Sc4Li2Al3Ga (Amm2)

This crystal was derived from Sc2AgGa2 (P4/mbm) by replacing Ag by Li, then replacing 75% of the Ga by Al in an ordered pattern.

How was it computed?
Our DFT code relaxed the cell in r2SCAN, with our DFT code's soft PAW datasets, plane waves to 500 eV, Gaussian smearing of 0.1 eV. A copy was also relaxed with the hybrid HSE06 (our DFT code), PBEsol (our DFT code) and the machine-learned potential PET-OMAD-S.

Computing times, on virtual CPUs of a shared AMD EPYC server
Method | k-points | One run
r2SCAN (our DFT code) | 4×4×7 | 42 s on 1 CPU
r2SCAN (GPAW) | 4×4×7 | not given
PBEsol (our DFT code) | 4×4×7 | 22 s on 1 CPU
r2SCAN+rVV10 (our DFT code) | 4×4×7 | 50 s on 4 CPUs
HSE06 (our DFT code) | 4×4×7 | 97 s on 2 CPUs
HSE12s (our DFT code) | 4×4×7 | 96 s on 2 CPUs
PET-OMAD-S | n/a | under 1 s on 1 CPU
One run is the wall time to compute the 10-atom cell from scratch, at fixed geometry with those k-points, plus any analysis of its bands, orbitals and charges, which differs between methods.

HSE06 tends to make a metal's bands too wide and its moments too large, so a GGA is often nearer to measurement. The density of states is a broadened average over interpolated bands, and can be 20% or more from the value at the Fermi level itself. The k-mesh alone can make changes of about 3% in the density of states, so its trend here is hardly resolved.

Where are the atoms?
The crystal is orthorhombic (Amm2). Its primitive cell in extended XYZ format, in Å:
10
Lattice="6.8758 -0.0104 0 -0.0104 6.8758 0 0 0 4.2285" pbc="T T T"
Sc 1.152 4.595 0
Sc 5.749 2.306 0
Sc 2.297 1.089 0
Sc 4.522 5.73 0
Ga 2.493 5.936 2.114
Al 4.366 0.923 2.114
Al 0.929 2.504 2.114
Al 5.937 4.362 2.114
Li 0.014 6.869 2.114
Li 3.425 3.457 2.114

What does the calculation predict?
Property | r2SCAN | HSE06 | PBEsol | PET-OMAD-S
Formation energy (eV/atom) | −0.326 | −0.336 | −0.295 | −0.284
Volume per atom (Å³) | 19.99 | 19.99 | 19.48 | 19.55
Bulk modulus (GPa) | n/a | n/a | 62 | 57
Density of states within 0.4 eV of E_F (states/eV per atom) | 0.69 | 0.56 | 0.75 | n/a

It has no band gap in r2SCAN, and the states at the Fermi level are mainly Sc d. It has none in HSE06 or HSE12s either. GAM in the program VASP disagrees on the formation energy, giving −0.083 eV/atom.

What is known of its stability?
At 0 K, PBEsol finds no imaginary vibration at the zone centre.